Relaxed structures: CeO2

In CeO2, one Ce atom in 16 was replaced by Ba or W. All runs used one cell of 48 atoms, in which the atoms and the lattice relaxed.

W substituting for Ce in CeO2 (Fm-3m), 1 in 16, spin-polarized, relaxed in PBEsol:
{"group": "Im-3m", "cell": {"a": 10.743}, "sites": [["Ce", "6b", 0, 0, 0.5], ["Ce", "24h", 0, 0.2484, 0.2484], ["O", "16f", 0.1143, 0.1143, 0.1143], ["O", "48k", 0.1254, 0.1254, 0.3727], ["W", "2a", 0, 0, 0]]}

W substituting for Ce in CeO2 (Fm-3m), 1 in 16, spin-polarized, relaxed in r2SCAN:
{"group": "Im-3m", "cell": {"a": 10.816}, "sites": [["Ce", "6b", 0, 0, 0.5], ["Ce", "24h", 0, 0.2479, 0.2479], ["O", "16f", 0.1153, 0.1153, 0.1153], ["O", "48k", 0.1252, 0.1252, 0.3729], ["W", "2a", 0, 0, 0]]}
